Nb2Pd2Pt (Cmcm)

Nb2Pd2Pt was built from V2Pt3 (I4/mmm) by replacing V by Nb, then replacing 66.7% of the Pt by Pd in an ordered pattern.

We optimised the atoms and lattice with plane-wave r2SCAN in VASP, keeping the symmetry. For comparison we relaxed it with PBEsol (VASP) and the machine-learned potential SevenNet-0.

Computing times, on virtual CPUs of a shared Intel Xeon server
Method | k-points | One run
r2SCAN (VASP) | 8×8×8 | not given
r2SCAN (GPAW) | 8×8×8 | 22 min on 8 CPUs
PBEsol (VASP) | 8×8×8 | not given
MS-B86bl (VASP) | 8×8×8 | not given
SevenNet-0 | n/a | under 1 s on 1 CPU
One run is the wall time to compute the 10-atom cell from scratch, at fixed geometry with those k-points, plus any analysis of its bands, orbitals and charges, which differs between methods.

The density of states is a broadened average over interpolated bands, and can be 20% or more from the value at the Fermi level itself.

The crystal is orthorhombic, Cmcm (No. 63), with a = 3.995 Å, b = 20.043 Å, c = 3.989 Å. Its sites are Nb 4c (0, 0.3522, 1/4), 4c (0, 0.1484, 1/4); Pd 4c (0, 0.7498, 1/4), 4c (0, 0.5498, 1/4); Pt 4c (0, 0.0534, 3/4).

At 0 K, SevenNet-0 finds no imaginary vibration in a supercell of 40 atoms. Its r2SCAN energy of mixing from Nb2Pt3 and Nb2Pd3 in the I4/mmm structure is +18 meV/atom.

Method | Formation energy (eV/atom) | Volume per atom (Å³) | Bulk modulus (GPa) | Density of states within 0.4 eV of E_F (states/eV per atom)
r2SCAN | −0.427 | 15.97 | n/a | 0.70
PBEsol | −0.426 | 15.58 | n/a | 0.72
SevenNet-0 | −0.343 | 16.56 | 165 | n/a

It has no band gap in r2SCAN, and the states at the Fermi level are mainly Nb d and Pd d.